Relaxed structures: CdZn2O3

One point defect at a time was put into CdZn2O3: O vacancy (site 1 of 6); Cd vacancy (site 1 of 2). The perfect cell has 24 atoms. Its lattice was held, and the atoms relaxed.

A neutral O vacancy (site 1 of 6) in CdZn2O3 (Pm), 24-atom cell, relaxed in r2SCAN:
23
Lattice="0 -6.6296 0 -5.7874 -3.3148 0.019 0.0269 -3.3148 -8.2149" pbc="T T T"
Zn -5.733 -9.944 -8.137
Zn -5.663 -6.63 -8.111
O -0.76 -8.316 -7.48
O -0.76 -4.943 -7.48
O -3.924 -9.944 -7.392
O -3.867 -6.63 -7.385
Zn -0.898 -8.303 -5.491
Zn -0.898 -4.956 -5.491
Zn -3.847 -9.944 -5.419
Zn -3.883 -6.63 -5.412
O -1.891 -6.63 -4.919
O -1.885 -3.315 -4.859
O -4.81 -8.289 -4.805
O -4.81 -4.97 -4.805
Zn -2.115 -6.63 -2.984
Zn -1.86 -3.315 -2.861
Cd -5.025 -8.564 -2.572
Cd -5.025 -4.695 -2.572
O -2.762 -8.28 -2.247
O -2.762 -4.979 -2.247
O -0.089 -3.315 -1.932
Cd -2.822 -8.267 -0.054
Cd -2.822 -4.992 -0.054

A neutral O vacancy (site 1 of 6) in CdZn2O3 (Pm), 24-atom cell, relaxed in PBEsol:
23
Lattice="0 -6.6155 0 -5.7787 -3.3078 0.0239 0.0339 -3.3078 -8.1984" pbc="T T T"
Zn -5.722 -9.923 -8.122
Zn -5.651 -6.616 -8.097
O -0.76 -8.298 -7.469
O -0.76 -4.933 -7.469
O -3.915 -9.923 -7.374
O -3.856 -6.616 -7.367
Zn -0.894 -8.286 -5.479
Zn -0.894 -4.945 -5.479
Zn -3.838 -9.923 -5.403
Zn -3.87 -6.616 -5.393
O -1.882 -6.616 -4.904
O -4.799 -8.272 -4.789
O -4.799 -4.959 -4.789
O -1.88 -3.308 -4.847
Zn -2.082 -6.616 -2.963
Zn -1.855 -3.308 -2.852
Cd -5.009 -8.544 -2.565
Cd -5.009 -4.687 -2.565
O -2.757 -8.263 -2.237
O -2.757 -4.968 -2.237
O -0.08 -3.308 -1.935
Cd -2.825 -8.249 -0.053
Cd -2.825 -4.982 -0.053

A neutral Cd vacancy (site 1 of 2) in CdZn2O3 (Pm), 24-atom cell, spin-polarized, relaxed in r2SCAN:
23
Lattice="0 -6.6296 0 -5.7874 -3.3148 0.019 0.0269 -3.3148 -8.2149" pbc="T T T"
Zn -0.049 -6.62 -8.115
Zn -0.049 -3.324 -8.115
O -4.035 -10.006 -7.4
O -0.733 -8.287 -7.398
O -4.035 -6.568 -7.4
O -0.875 -4.972 -7.431
Zn -3.827 -9.943 -5.473
Zn -0.912 -8.287 -5.463
Zn -3.827 -6.631 -5.473
Zn -0.951 -4.972 -5.467
O -4.809 -8.287 -4.906
O -1.891 -6.646 -4.852
O -1.891 -3.299 -4.852
O -4.787 -4.972 -4.835
Zn -1.875 -6.642 -2.826
Zn -1.875 -3.302 -2.826
Cd -4.899 -8.287 -2.728
Cd -4.733 -4.972 -2.598
O -2.65 -4.972 -2.346
O -2.77 -8.287 -2.249
O -0.156 -6.658 -1.862
O -0.156 -3.287 -1.862
Cd -2.896 -8.287 -0.076

A neutral Cd vacancy (site 1 of 2) in CdZn2O3 (Pm), 24-atom cell, spin-polarized, relaxed in PBEsol:
23
Lattice="0 -6.6155 0 -5.7787 -3.3078 0.0239 0.0339 -3.3078 -8.1984" pbc="T T T"
Zn -0.029 -6.621 -8.083
Zn -0.029 -3.302 -8.083
O -4.005 -9.962 -7.392
O -0.759 -8.269 -7.395
O -4.005 -6.577 -7.392
O -0.861 -4.962 -7.417
Zn -3.82 -9.92 -5.479
Zn -0.917 -8.269 -5.476
Zn -3.82 -6.619 -5.479
Zn -0.947 -4.962 -5.451
O -4.799 -8.269 -4.881
O -1.888 -6.632 -4.835
O -4.783 -4.962 -4.828
O -1.888 -3.291 -4.835
Zn -1.871 -6.626 -2.813
Zn -1.871 -3.297 -2.813
Cd -4.871 -8.269 -2.711
Cd -4.733 -4.962 -2.603
O -2.659 -4.962 -2.352
O -2.752 -8.269 -2.218
O -0.148 -6.64 -1.859
O -0.148 -3.283 -1.859
Cd -2.907 -8.269 -0.036
